Computed properties of TaMoCo4Al2 (P4/mmm)

This crystal was modelled from NbCo2Al (Fm-3m) by replacing 50% of the Nb by Ta in an ordered pattern, then replacing Nb by Mo.

Method
Structure relaxed by PBEsol in the program VASP. Also run on that structure: all-electron LDA (FLEUR). Relaxed separately: OFR2 (VASP).

Computing times, on virtual CPUs of a shared Intel Xeon server
Method | k-points | One run
PBEsol (VASP) | 9×9×7 | not given
LDA (FLEUR) | 9×9×7 | 8.2 min on 6 CPUs
OFR2 (VASP) | 9×9×7 | not given
PBEsol+DMFT (w2dynamics) | 10×10×8 | not given
One run is the wall time to compute the 8-atom cell from scratch, at fixed geometry with those k-points, plus any analysis of its bands, orbitals and charges, which differs between methods. DMFT's k-points and times are for primitive cells, which can have fewer atoms, and one run covers its bands and all the iterations of its loop.

In a related crystal, the magnetocrystalline anisotropy (positive for an easy axis) still moved with levels on about a quarter more k-points along each axis than its usual fine mesh. The anisotropy is the energy with the spins across an axis, as a mean over such directions, less that with them along it. Here that axis is the crystal's main axis of symmetry. It is the spin-orbit part alone, with no dipolar or shape energy, for a perfectly ordered crystal at 0 K, from the magnetic force theorem on a finer k-mesh than the one listed (in the first method, 16×16×11). In tests on 17 metals, PBEsol gave the measured sign for 16, but came within a factor of two for only 10. OFR2 is an orbital-free form of r2SCAN, made for metals, which takes the density's Laplacian in place of the kinetic energy density. Bulk TaMoCo4Al2 was computed with parallel spins. At its relaxed geometry under PBEsol, one antiparallel start ends within 15 meV per magnetic atom, so the true order is left open.

Structure
Tetragonal, P4/mmm (No. 123), with a = 4.130 Å, c = 5.873 Å
Al 1b (0, 0, 1/2), 1c (1/2, 1/2, 0)
Co 4i (0, 1/2, 0.247)
Mo 1a (0, 0, 0)
Ta 1d (1/2, 1/2, 1/2)

Properties
Property | PBEsol | OFR2 | LDA
Formation energy (eV/atom) | −0.342 | −0.377 | n/a
Spin moment per atom (μB) | 0.55 | 0.62 | 0.44
Volume per atom (Å³) | 12.52 | 12.58 | n/a
Magnetocrystalline anisotropy (positive for an easy axis), in meV/atom | 0.013 | n/a | n/a

It has no band gap in PBEsol, and the states at the Fermi level are mainly Co d and Mo d. The machine-learned potential SevenNet-l3i5 has no result, as it relaxes the crystal to another structure. Dynamical mean-field theory (PBEsol+DMFT in w2dynamics; U = 7.3 eV and J = 0.88 eV on Co d; U = 3.2 eV and J = 0.53 eV on Mo d) describes the paramagnet at 600 K. Such results depend on U and J. The paramagnet is a metal whose quasiparticles are damped, so its mass enhancement is rough. It has a mass enhancement of 1.9 and no large unscreened d moment.